Crystal record: Al5N2Sb3 (Imm2)

This crystal was modelled from Ga5N2As3 (Imm2; itself made from GaAs by substitution) by replacing Ga by Al, then replacing As by Sb. Relaxed with PBEsol (VASP) in place of PBEsol (our DFT code), this cell has proportions that differ by 13%, so its geometry is uncertain.

Our DFT code relaxed the cell in r2SCAN, with our DFT code's soft PAW datasets, plane waves to 500 eV, Gaussian smearing of 0.1 eV. A copy was also relaxed with PBEsol (our DFT code), the machine-learned potential PET-OMat-S and BEEF-vdW (VASP).

Computing times, on virtual CPUs of a shared AMD EPYC server
Method | k-points | One run
r2SCAN (our DFT code) | 9×9×9 | 2.7 min on 1 CPU
PBEsol (our DFT code) | 9×9×9 | 2 min on 1 CPU
BEEF-vdW (VASP) | 9×9×9 | not given
MS2 (VASP) | 9×9×9 | not given
HSE06 (our DFT code) | 9×9×9 | 56 s on 16 CPUs
PET-OMat-S | n/a | under 1 s on 1 CPU
One run is the wall time to compute the 10-atom cell from scratch, at fixed geometry with those k-points, plus any analysis of its bands, orbitals and charges, which differs between methods.

BEEF-vdW is a GGA with nonlocal correlation for dispersion forces, fitted with surface chemistry in mind. The density of states is a broadened average over interpolated bands, and can be 20% or more from the value at the Fermi level itself.

data_Al5N2Sb3
_symmetry_space_group_name_H-M 'Imm2'
_symmetry_Int_Tables_number 44
_cell_length_a 3.772
_cell_length_b 19.202
_cell_length_c 5.426
_cell_angle_alpha 90
_cell_angle_beta 90
_cell_angle_gamma 90
loop_
_atom_site_label
_atom_site_fract_x
_atom_site_fract_y
_atom_site_fract_z
N1 0 0.0881 0.7471
Al1 0 0 0.9144
Al2 0 0.1694 0.945
Al3 0 0.4035 0.0878
Sb1 0 0.3001 0.7644
Sb2 0.5 0 0.2468

Property | Method and value
Formation energy (eV/atom) | r2SCAN gives −0.393, PBEsol gives −0.322, PET-OMat-S gives −0.319, BEEF-vdW gives −0.268
Volume per atom (Å³) | r2SCAN gives 19.65, PBEsol gives 19.33, PET-OMat-S gives 19.96, BEEF-vdW gives 20.19
Bulk modulus (GPa) | PET-OMat-S gives 73
Density of states at E_F (states/eV per atom) | r2SCAN gives 0.15, PBEsol gives 0.26, BEEF-vdW gives 0.23
Highest phonon at Γ (cm⁻¹) | r2SCAN gives 667, PBEsol gives 654, PET-OMat-S gives 630

It has no band gap in r2SCAN. It has none in HSE06 either.

At 0 K, r2SCAN finds no imaginary vibration at the zone centre.